Relaxed structures: Hf2Si3C2Ge3

In Hf2Si3C2Ge3, every Hf atom was replaced by Zr, Ta or Pb. Each began in the structure of Hf2Si3C2Ge3, and the atoms and the lattice relaxed within its symmetry.

Hf2Si3C2Ge3 (R3m), unstable to distortion according to a learned potential, relaxed in r2SCAN (VASP):
{"group": "R3m", "cell": {"a": 3.442, "c": 52.001}, "sites": [["C", "3a", 0, 0, 0.6361], ["C", "3a", 0, 0, 0.8562], ["Ge", "3a", 0, 0, 0.0358], ["Ge", "3a", 0, 0, 0.2458], ["Ge", "3a", 0, 0, 0.4617], ["Hf", "3a", 0, 0, 0.4098], ["Hf", "3a", 0, 0, 0.9843], ["Si", "3a", 0, 0, 0.2002], ["Si", "3a", 0, 0, 0.6007], ["Si", "3a", 0, 0, 0.8195]]}

Hf2Si3C2Ge3 (R3m), unstable to distortion according to a learned potential, relaxed in PBEsol (VASP):
{"group": "R3m", "cell": {"a": 3.366, "c": 52.77}, "sites": [["C", "3a", 0, 0, 0.1436], ["C", "3a", 0, 0, 0.3638], ["Ge", "3a", 0, 0, 0.5397], ["Ge", "3a", 0, 0, 0.7552], ["Ge", "3a", 0, 0, 0.9641], ["Hf", "3a", 0, 0, 0.0147], ["Hf", "3a", 0, 0, 0.5902], ["Si", "3a", 0, 0, 0.18], ["Si", "3a", 0, 0, 0.3982], ["Si", "3a", 0, 0, 0.8006]]}

Zr2Si3C2Ge3 (R3m), unstable to distortion according to a learned potential, relaxed in r2SCAN (VASP):
{"group": "R3m", "cell": {"a": 3.466, "c": 52.284}, "sites": [["C", "3a", 0, 0, 0.6353], ["C", "3a", 0, 0, 0.8563], ["Ge", "3a", 0, 0, 0.0358], ["Ge", "3a", 0, 0, 0.2456], ["Ge", "3a", 0, 0, 0.4626], ["Si", "3a", 0, 0, 0.2003], ["Si", "3a", 0, 0, 0.6002], ["Si", "3a", 0, 0, 0.8198], ["Zr", "3a", 0, 0, 0.4099], ["Zr", "3a", 0, 0, 0.984]]}

Zr2Si3C2Ge3 (R3m), unstable to distortion according to a learned potential, relaxed in PBEsol (VASP):
{"group": "R3m", "cell": {"a": 3.388, "c": 52.948}, "sites": [["C", "3a", 0, 0, 0.6355], ["C", "3a", 0, 0, 0.8565], ["Ge", "3a", 0, 0, 0.036], ["Ge", "3a", 0, 0, 0.2447], ["Ge", "3a", 0, 0, 0.461], ["Si", "3a", 0, 0, 0.1996], ["Si", "3a", 0, 0, 0.6012], ["Si", "3a", 0, 0, 0.8203], ["Zr", "3a", 0, 0, 0.4101], ["Zr", "3a", 0, 0, 0.9851]]}

Ta2Si3C2Ge3 (R3m), unstable to distortion according to a learned potential, relaxed in r2SCAN (VASP):
{"group": "R3m", "cell": {"a": 3.296, "c": 52.343}, "sites": [["C", "3a", 0, 0, 0.6376], ["C", "3a", 0, 0, 0.8555], ["Ge", "3a", 0, 0, 0.0369], ["Ge", "3a", 0, 0, 0.2448], ["Ge", "3a", 0, 0, 0.4585], ["Si", "3a", 0, 0, 0.199], ["Si", "3a", 0, 0, 0.6026], ["Si", "3a", 0, 0, 0.8189], ["Ta", "3a", 0, 0, 0.4094], ["Ta", "3a", 0, 0, 0.9867]]}

Ta2Si3C2Ge3 (R3m), unstable to distortion according to a learned potential, relaxed in PBEsol (VASP):
{"group": "R3m", "cell": {"a": 3.216, "c": 53.435}, "sites": [["C", "3a", 0, 0, 0.6381], ["C", "3a", 0, 0, 0.8553], ["Ge", "3a", 0, 0, 0.037], ["Ge", "3a", 0, 0, 0.2438], ["Ge", "3a", 0, 0, 0.457], ["Si", "3a", 0, 0, 0.1983], ["Si", "3a", 0, 0, 0.6039], ["Si", "3a", 0, 0, 0.8194], ["Ta", "3a", 0, 0, 0.4092], ["Ta", "3a", 0, 0, 0.9881]]}

Pb2Si3C2Ge3 (R3m), unstable to distortion according to a learned potential, relaxed in r2SCAN (VASP):
{"group": "R3m", "cell": {"a": 3.506, "c": 56.312}, "sites": [["C", "3a", 0, 0, 0.1422], ["C", "3a", 0, 0, 0.3715], ["Ge", "3a", 0, 0, 0.5304], ["Ge", "3a", 0, 0, 0.7567], ["Ge", "3a", 0, 0, 0.9703], ["Pb", "3a", 0, 0, 0.0199], ["Pb", "3a", 0, 0, 0.5807], ["Si", "3a", 0, 0, 0.1761], ["Si", "3a", 0, 0, 0.4034], ["Si", "3a", 0, 0, 0.7989]]}

Pb2Si3C2Ge3 (R3m), unstable to distortion according to a learned potential, relaxed in PBEsol (VASP):
{"group": "R3m", "cell": {"a": 3.467, "c": 55.589}, "sites": [["C", "3a", 0, 0, 0.6302], ["C", "3a", 0, 0, 0.8575], ["Ge", "3a", 0, 0, 0.0327], ["Ge", "3a", 0, 0, 0.2434], ["Ge", "3a", 0, 0, 0.4671], ["Pb", "3a", 0, 0, 0.4152], ["Pb", "3a", 0, 0, 0.9823], ["Si", "3a", 0, 0, 0.2005], ["Si", "3a", 0, 0, 0.598], ["Si", "3a", 0, 0, 0.8231]]}

Pb2Si3C2Ge3 (R3m), held on the lattice of Hf2Si3C2Ge3, relaxed in r2SCAN (VASP):
{"group": "R3m", "cell": {"a": 3.442, "c": 52.003}, "sites": [["C", "3a", 0, 0, 0.1431], ["C", "3a", 0, 0, 0.368], ["Ge", "3a", 0, 0, 0.5344], ["Ge", "3a", 0, 0, 0.7562], ["Ge", "3a", 0, 0, 0.9647], ["Pb", "3a", 0, 0, 0.0157], ["Pb", "3a", 0, 0, 0.5869], ["Si", "3a", 0, 0, 0.179], ["Si", "3a", 0, 0, 0.4018], ["Si", "3a", 0, 0, 0.8003]]}

Pb2Si3C2Ge3 (R3m), held on the lattice of Hf2Si3C2Ge3, relaxed in PBEsol (VASP):
{"group": "R3m", "cell": {"a": 3.364, "c": 52.79}, "sites": [["C", "3a", 0, 0, 0.1429], ["C", "3a", 0, 0, 0.3678], ["Ge", "3a", 0, 0, 0.5355], ["Ge", "3a", 0, 0, 0.7569], ["Ge", "3a", 0, 0, 0.9647], ["Pb", "3a", 0, 0, 0.015], ["Pb", "3a", 0, 0, 0.5874], ["Si", "3a", 0, 0, 0.1783], ["Si", "3a", 0, 0, 0.401], ["Si", "3a", 0, 0, 0.8005]]}
